Relaxed structures: GeSi5N8

One point defect at a time was put into GeSi5N8: Si-on-N antisite (site 8 of 8); Si vacancy (site 4 of 5); Kr interstitial. The perfect cell has 28 atoms. Its lattice was held, and the atoms relaxed.

A neutral Si-on-N antisite (site 8 of 8) in GeSi5N8 (Pm), 28-atom cell, spin-polarized, relaxed in r2SCAN (VASP):
28
Lattice="0 -5.8672 0 7.6593 0 0.0057 -3.8247 -2.9336 6.665" pbc="T T T"
Si 4.857 -5.867 0.033
N 5.405 -2.934 0.251
Si 5.259 -4.279 1.295
Si 5.259 -1.588 1.295
Si 2.257 -4.406 1.631
Si 2.257 -1.461 1.631
N 1.43 -5.867 2.069
N 1.441 -2.934 2.099
N -0.962 -4.416 2.21
N -0.962 -1.451 2.21
N 3.844 -4.315 2.28
N 3.844 -1.552 2.28
Si -0.206 -2.934 2.608
Si -0.164 -5.867 2.75
Si 4.052 -7.333 3.968
Si 4.052 -4.402 3.968
N -0.044 -2.934 4.265
N 4.842 -5.867 4.411
N 0.071 -5.867 4.472
N 4.806 -2.934 4.467
N 2.451 -7.285 4.553
N 2.451 -4.449 4.553
Si 1.611 -2.934 4.68
Si 1.656 -5.867 5.17
Ge -1.395 -5.867 5.546
Ge -1.372 -2.934 5.533
N -1.527 -7.323 6.582
N -1.527 -4.411 6.582

A neutral Si-on-N antisite (site 8 of 8) in GeSi5N8 (Pm), 28-atom cell, spin-polarized, relaxed in PBEsol (VASP):
28
Lattice="0 -5.8774 0 7.6781 0 0.0078 -3.8323 -2.9387 6.6801" pbc="T T T"
N 5.436 -2.939 0.245
Si 5.274 -4.301 1.276
Si 5.274 -1.576 1.276
Si 2.267 -4.416 1.662
Si 2.267 -1.461 1.662
N 1.435 -5.877 2.099
N -0.962 -4.433 2.197
N 1.457 -2.939 2.176
N -0.962 -1.445 2.197
N 3.867 -4.323 2.282
N 3.867 -1.555 2.282
Si -0.231 -2.939 2.611
Si -0.171 -5.877 2.767
Si 4.081 -7.345 3.976
Si 4.081 -4.409 3.976
N -0.071 -2.939 4.276
N 4.879 -5.877 4.419
N 0.07 -5.877 4.495
N 4.834 -2.939 4.481
N 2.468 -7.294 4.552
N 2.468 -4.46 4.552
Si 1.612 -2.939 4.622
Si 1.668 -5.877 5.178
Ge -1.394 -5.877 5.577
Ge -1.378 -2.939 5.574
N -1.564 -7.33 6.619
N -1.564 -4.425 6.619
Si 1.002 -2.939 6.662

A neutral Si vacancy (site 4 of 5) in GeSi5N8 (Pm), 28-atom cell, spin-polarized, relaxed in r2SCAN (VASP):
27
Lattice="0 -5.8672 0 7.6593 0 0.0057 -3.8247 -2.9336 6.665" pbc="T T T"
N 5.199 -5.867 0.248
N 5.053 -2.934 0.363
Si 5.211 -4.415 1.192
Si 5.211 -1.453 1.192
Si 2.234 -4.398 1.558
Si 2.234 -1.469 1.558
N 1.404 -5.867 1.952
N 1.407 -2.934 2.001
N -0.996 -4.399 2.163
N 3.816 -4.425 2.227
N -0.996 -1.468 2.163
N 3.816 -1.442 2.227
Si -0.179 -5.867 2.618
Si -0.189 -2.934 2.656
Si 4.005 -7.31 3.936
Si 4.005 -4.424 3.936
N 0.08 -5.867 4.334
N 4.831 -5.867 4.378
N 0.047 -2.934 4.386
N 4.808 -2.934 4.385
N 2.547 -7.453 4.79
N 2.547 -4.281 4.79
Si 1.59 -2.934 5.191
Ge -1.349 -5.867 5.476
Ge -1.41 -2.934 5.511
N -1.437 -7.326 6.519
N -1.437 -4.408 6.519

A neutral Kr interstitial in GeSi5N8 (Pm), 28-atom cell, relaxed in r2SCAN (VASP):
29
Lattice="0 -5.8672 0 7.6593 0 0.0057 -3.8247 -2.9336 6.665" pbc="T T T"
N 5.297 -5.885 0.2
N 5.078 -2.942 0.176
Si 5.21 -4.402 1.136
Si 5.158 -1.475 1.177
Si 2.208 -4.393 1.609
Si 2.251 -1.471 1.626
N 1.362 -5.883 1.982
N -1.022 -4.371 2.169
N 3.831 -4.417 2.179
N 1.45 -2.926 2.177
N -1.11 -1.474 2.289
N 3.828 -1.466 2.259
Si -0.248 -5.868 2.667
Si -0.221 -2.92 2.762
Si 4.036 -4.408 3.876
Si 4.062 -7.328 3.954
N 4.919 -5.855 4.276
N 0.065 -5.868 4.355
N 4.804 -2.957 4.433
N 2.407 -4.4 4.548
N 0.046 -2.91 4.452
N 2.483 -7.314 4.707
Si 1.599 -5.86 5.089
Si 1.642 -2.934 5.11
Ge -1.325 -5.849 5.493
Ge -1.399 -2.927 5.553
N -1.503 -7.303 6.554
N -1.232 -4.391 6.583
Kr -3.812 -5.3 6.659

A neutral Kr interstitial in GeSi5N8 (Pm), 28-atom cell, relaxed in PBEsol (VASP):
29
Lattice="0 -5.8774 0 7.6781 0 0.0078 -3.8323 -2.9387 6.6801" pbc="T T T"
N 5.308 -5.894 0.189
N 5.085 -2.948 0.165
Si 5.217 -4.41 1.129
Si 5.162 -1.478 1.165
Si 2.208 -4.401 1.628
Si 2.248 -1.473 1.642
N 1.356 -5.892 1.996
N -1.035 -4.378 2.168
N 3.843 -4.425 2.187
N 1.445 -2.93 2.194
N -1.126 -1.476 2.288
N 3.838 -1.468 2.265
Si -0.264 -5.878 2.677
Si -0.237 -2.924 2.766
Si 4.063 -4.416 3.889
Si 4.09 -7.34 3.964
N 4.952 -5.864 4.291
N 0.065 -5.878 4.369
N 4.833 -2.962 4.449
N 2.424 -4.407 4.55
N 0.043 -2.914 4.462
N 2.501 -7.327 4.712
Si 1.613 -5.869 5.092
Si 1.651 -2.937 5.107
Ge -1.317 -5.86 5.521
Ge -1.394 -2.932 5.577
N -1.507 -7.317 6.58
N -1.23 -4.398 6.609
Kr -3.821 -5.321 6.675
